Relaxed structures: MgScSe2

In MgScSe2, every Mg atom was replaced by Cu, Zn or Cd. Each began in the structure of MgScSe2, and the atoms and the lattice relaxed within its symmetry.

MgScSe2 (P4/mmm), relaxed in LDA (VASP):
{"group": "P4/mmm", "cell": {"a": 3.792, "c": 5.431}, "sites": [["Mg", "1a", 0, 0, 0], ["Sc", "1d", 0.5, 0.5, 0.5], ["Se", "1b", 0, 0, 0.5], ["Se", "1c", 0.5, 0.5, 0]]}

MgScSe2 (P4/mmm), relaxed in r2SCAN (our DFT code):
{"group": "P4/mmm", "cell": {"a": 3.858, "c": 5.529}, "sites": [["Mg", "1a", 0, 0, 0], ["Sc", "1d", 0.5, 0.5, 0.5], ["Se", "1b", 0, 0, 0.5], ["Se", "1c", 0.5, 0.5, 0]]}

MgScSe2 (P4/mmm), relaxed in MS1 (VASP):
{"group": "P4/mmm", "cell": {"a": 3.872, "c": 5.55}, "sites": [["Mg", "1a", 0, 0, 0], ["Sc", "1d", 0.5, 0.5, 0.5], ["Se", "1b", 0, 0, 0.5], ["Se", "1c", 0.5, 0.5, 0]]}

CuScSe2 (P4/mmm), unstable to distortion according to a learned potential, relaxed in LDA (VASP):
{"group": "P4/mmm", "cell": {"a": 3.724, "c": 5.254}, "sites": [["Cu", "1a", 0, 0, 0], ["Sc", "1d", 0.5, 0.5, 0.5], ["Se", "1b", 0, 0, 0.5], ["Se", "1c", 0.5, 0.5, 0]]}

CuScSe2 (P4/mmm), unstable to distortion according to a learned potential, relaxed in r2SCAN (our DFT code):
{"group": "P4/mmm", "cell": {"a": 3.811, "c": 5.342}, "sites": [["Cu", "1a", 0, 0, 0], ["Sc", "1d", 0.5, 0.5, 0.5], ["Se", "1b", 0, 0, 0.5], ["Se", "1c", 0.5, 0.5, 0]]}

CuScSe2 (P4/mmm), unstable to distortion according to a learned potential, relaxed in MS1 (VASP):
{"group": "P4/mmm", "cell": {"a": 3.813, "c": 5.347}, "sites": [["Cu", "1a", 0, 0, 0], ["Sc", "1d", 0.5, 0.5, 0.5], ["Se", "1b", 0, 0, 0.5], ["Se", "1c", 0.5, 0.5, 0]]}

ZnScSe2 (P4/mmm), relaxed in LDA (VASP):
{"group": "P4/mmm", "cell": {"a": 3.743, "c": 5.457}, "sites": [["Sc", "1d", 0.5, 0.5, 0.5], ["Se", "1b", 0, 0, 0.5], ["Se", "1c", 0.5, 0.5, 0], ["Zn", "1a", 0, 0, 0]]}

ZnScSe2 (P4/mmm), relaxed in r2SCAN (our DFT code):
{"group": "P4/mmm", "cell": {"a": 3.817, "c": 5.563}, "sites": [["Sc", "1d", 0.5, 0.5, 0.5], ["Se", "1b", 0, 0, 0.5], ["Se", "1c", 0.5, 0.5, 0], ["Zn", "1a", 0, 0, 0]]}

ZnScSe2 (P4/mmm), relaxed in MS1 (VASP):
{"group": "P4/mmm", "cell": {"a": 3.84, "c": 5.559}, "sites": [["Sc", "1d", 0.5, 0.5, 0.5], ["Se", "1b", 0, 0, 0.5], ["Se", "1c", 0.5, 0.5, 0], ["Zn", "1a", 0, 0, 0]]}

CdScSe2 (P4/mmm), relaxed in LDA (VASP):
{"group": "P4/mmm", "cell": {"a": 3.872, "c": 5.604}, "sites": [["Cd", "1a", 0, 0, 0], ["Sc", "1d", 0.5, 0.5, 0.5], ["Se", "1b", 0, 0, 0.5], ["Se", "1c", 0.5, 0.5, 0]]}

CdScSe2 (P4/mmm), relaxed in r2SCAN (our DFT code):
{"group": "P4/mmm", "cell": {"a": 3.948, "c": 5.708}, "sites": [["Cd", "1a", 0, 0, 0], ["Sc", "1d", 0.5, 0.5, 0.5], ["Se", "1b", 0, 0, 0.5], ["Se", "1c", 0.5, 0.5, 0]]}

CdScSe2 (P4/mmm), relaxed in MS1 (VASP):
{"group": "P4/mmm", "cell": {"a": 3.965, "c": 5.727}, "sites": [["Cd", "1a", 0, 0, 0], ["Sc", "1d", 0.5, 0.5, 0.5], ["Se", "1b", 0, 0, 0.5], ["Se", "1c", 0.5, 0.5, 0]]}

ZnScSe2 (P4/mmm), held on the lattice of MgScSe2, relaxed in PBEsol (our DFT code):
{"group": "P4/mmm", "cell": {"a": 3.826, "c": 5.48}, "sites": [["Sc", "1d", 0.5, 0.5, 0.5], ["Se", "1b", 0, 0, 0.5], ["Se", "1c", 0.5, 0.5, 0], ["Zn", "1a", 0, 0, 0]]}

ZnScSe2 (P4/mmm), held on the lattice of MgScSe2, relaxed in LDA (VASP):
{"group": "P4/mmm", "cell": {"a": 3.792, "c": 5.431}, "sites": [["Sc", "1d", 0.5, 0.5, 0.5], ["Se", "1b", 0, 0, 0.5], ["Se", "1c", 0.5, 0.5, 0], ["Zn", "1a", 0, 0, 0]]}

ZnScSe2 (P4/mmm), held on the lattice of MgScSe2, relaxed in r2SCAN (our DFT code):
{"group": "P4/mmm", "cell": {"a": 3.858, "c": 5.53}, "sites": [["Sc", "1d", 0.5, 0.5, 0.5], ["Se", "1b", 0, 0, 0.5], ["Se", "1c", 0.5, 0.5, 0], ["Zn", "1a", 0, 0, 0]]}

ZnScSe2 (P4/mmm), held on the lattice of MgScSe2, relaxed in MS1 (VASP):
{"group": "P4/mmm", "cell": {"a": 3.872, "c": 5.549}, "sites": [["Sc", "1d", 0.5, 0.5, 0.5], ["Se", "1b", 0, 0, 0.5], ["Se", "1c", 0.5, 0.5, 0], ["Zn", "1a", 0, 0, 0]]}
